Relaxed structures: InGaAl2Sb4

Hydrostatic pressure was applied to InGaAl2Sb4. The atoms and the lattice relaxed at each pressure.

InGaAl2Sb4 (P-4m2), relaxed in r2SCAN (VASP):
{"group": "P-4m2", "cell": {"a": 4.429, "c": 12.522}, "sites": [["Al", "2e", 0, 0, 0.2421], ["Ga", "1b", 0.5, 0.5, 0], ["In", "1c", 0.5, 0.5, 0.5], ["Sb", "2g", 0, 0.5, 0.3624], ["Sb", "2g", 0, 0.5, 0.8794]]}

InGaAl2Sb4 (P-4m2), relaxed in PBEsol (VASP):
{"group": "P-4m2", "cell": {"a": 4.416, "c": 12.461}, "sites": [["Al", "2e", 0, 0, 0.2422], ["Ga", "1b", 0.5, 0.5, 0], ["In", "1c", 0.5, 0.5, 0.5], ["Sb", "2g", 0, 0.5, 0.3629], ["Sb", "2g", 0, 0.5, 0.8796]]}

InGaAl2Sb4 (P-4m2), relaxed in LAK (VASP):
{"group": "P-4m2", "cell": {"a": 4.503, "c": 12.739}, "sites": [["Al", "2e", 0, 0, 0.2422], ["Ga", "1b", 0.5, 0.5, 0], ["In", "1c", 0.5, 0.5, 0.5], ["Sb", "2g", 0, 0.5, 0.3619], ["Sb", "2g", 0, 0.5, 0.8786]]}

InGaAl2Sb4 (P-4m2), relaxed in PBEsol+D3 (SIESTA):
{"group": "P-4m2", "cell": {"a": 4.405, "c": 12.426}, "sites": [["Al", "2e", 0, 0, 0.2424], ["Ga", "1b", 0.5, 0.5, 0], ["In", "1c", 0.5, 0.5, 0.5], ["Sb", "2g", 0, 0.5, 0.3627], ["Sb", "2g", 0, 0.5, 0.879]]}

InGaAl2Sb4 (P-4m2), at 1 GPa, relaxed in r2SCAN (VASP):
{"group": "P-4m2", "cell": {"a": 4.402, "c": 12.447}, "sites": [["Al", "2e", 0, 0, 0.2421], ["Ga", "1b", 0.5, 0.5, 0], ["In", "1c", 0.5, 0.5, 0.5], ["Sb", "2g", 0, 0.5, 0.3623], ["Sb", "2g", 0, 0.5, 0.8795]]}

InGaAl2Sb4 (P-4m2), at 1 GPa, relaxed in PBEsol (VASP):
{"group": "P-4m2", "cell": {"a": 4.389, "c": 12.382}, "sites": [["Al", "2e", 0, 0, 0.2421], ["Ga", "1b", 0.5, 0.5, 0], ["In", "1c", 0.5, 0.5, 0.5], ["Sb", "2g", 0, 0.5, 0.3627], ["Sb", "2g", 0, 0.5, 0.8797]]}

InGaAl2Sb4 (P-4m2), at 1 GPa, relaxed in LAK (VASP):
{"group": "P-4m2", "cell": {"a": 4.472, "c": 12.664}, "sites": [["Al", "2e", 0, 0, 0.2421], ["Ga", "1b", 0.5, 0.5, 0], ["In", "1c", 0.5, 0.5, 0.5], ["Sb", "2g", 0, 0.5, 0.3618], ["Sb", "2g", 0, 0.5, 0.8787]]}

InGaAl2Sb4 (P-4m2), at 2 GPa, relaxed in r2SCAN (VASP):
{"group": "P-4m2", "cell": {"a": 4.377, "c": 12.378}, "sites": [["Al", "2e", 0, 0, 0.242], ["Ga", "1b", 0.5, 0.5, 0], ["In", "1c", 0.5, 0.5, 0.5], ["Sb", "2g", 0, 0.5, 0.3622], ["Sb", "2g", 0, 0.5, 0.8795]]}

InGaAl2Sb4 (P-4m2), at 2 GPa, relaxed in PBEsol (VASP):
{"group": "P-4m2", "cell": {"a": 4.364, "c": 12.308}, "sites": [["Al", "2e", 0, 0, 0.2421], ["Ga", "1b", 0.5, 0.5, 0], ["In", "1c", 0.5, 0.5, 0.5], ["Sb", "2g", 0, 0.5, 0.3626], ["Sb", "2g", 0, 0.5, 0.8797]]}

InGaAl2Sb4 (P-4m2), at 2 GPa, relaxed in LAK (VASP):
{"group": "P-4m2", "cell": {"a": 4.444, "c": 12.592}, "sites": [["Al", "2e", 0, 0, 0.242], ["Ga", "1b", 0.5, 0.5, 0], ["In", "1c", 0.5, 0.5, 0.5], ["Sb", "2g", 0, 0.5, 0.3616], ["Sb", "2g", 0, 0.5, 0.8788]]}

InGaAl2Sb4 (P-4m2), at 3 GPa, relaxed in r2SCAN (VASP):
{"group": "P-4m2", "cell": {"a": 4.354, "c": 12.31}, "sites": [["Al", "2e", 0, 0, 0.2419], ["Ga", "1b", 0.5, 0.5, 0], ["In", "1c", 0.5, 0.5, 0.5], ["Sb", "2g", 0, 0.5, 0.3622], ["Sb", "2g", 0, 0.5, 0.8796]]}

InGaAl2Sb4 (P-4m2), at 3 GPa, relaxed in PBEsol (VASP):
{"group": "P-4m2", "cell": {"a": 4.34, "c": 12.241}, "sites": [["Al", "2e", 0, 0, 0.242], ["Ga", "1b", 0.5, 0.5, 0], ["In", "1c", 0.5, 0.5, 0.5], ["Sb", "2g", 0, 0.5, 0.3625], ["Sb", "2g", 0, 0.5, 0.8798]]}

InGaAl2Sb4 (P-4m2), at 3 GPa, relaxed in LAK (VASP):
{"group": "P-4m2", "cell": {"a": 4.416, "c": 12.533}, "sites": [["Al", "2e", 0, 0, 0.242], ["Ga", "1b", 0.5, 0.5, 0], ["In", "1c", 0.5, 0.5, 0.5], ["Sb", "2g", 0, 0.5, 0.3616], ["Sb", "2g", 0, 0.5, 0.8788]]}

InGaAl2Sb4 (P-4m2), at 3 GPa, relaxed in PBEsol+D3 (SIESTA):
{"group": "P-4m2", "cell": {"a": 4.333, "c": 12.216}, "sites": [["Al", "2e", 0, 0, 0.2421], ["Ga", "1b", 0.5, 0.5, 0], ["In", "1c", 0.5, 0.5, 0.5], ["Sb", "2g", 0, 0.5, 0.3623], ["Sb", "2g", 0, 0.5, 0.8792]]}
